Relaxed structures: Ge2Sb2STe4

In Ge2Sb2STe4, every Sb atom was replaced by As, In or Bi. Each began in the structure of Ge2Sb2STe4, and the atoms and the lattice relaxed within its symmetry.

Ge2As2STe4 (Cm), held on the lattice of Ge2Sb2STe4, relaxed in PBE (VASP):
{"group": "Cm", "cell": {"a": 13.365, "b": 6.063, "c": 9.561, "beta": 134.19}, "sites": [["As", "2a", 0.127, 0, 0.8005], ["As", "2a", 0.367, 0.5, 0.1882], ["Ge", "2a", 0.005, 0.5, 0.0161], ["Ge", "2a", 0.2555, 0.5, 0.6818], ["S", "2a", 0.4785, 0.5, 0.9721], ["Te", "2a", 0.1079, 0.5, 0.8055], ["Te", "2a", 0.1902, 0, 0.5933], ["Te", "2a", 0.282, 0.5, 0.3688], ["Te", "2a", 0.387, 0, 0.1738]]}
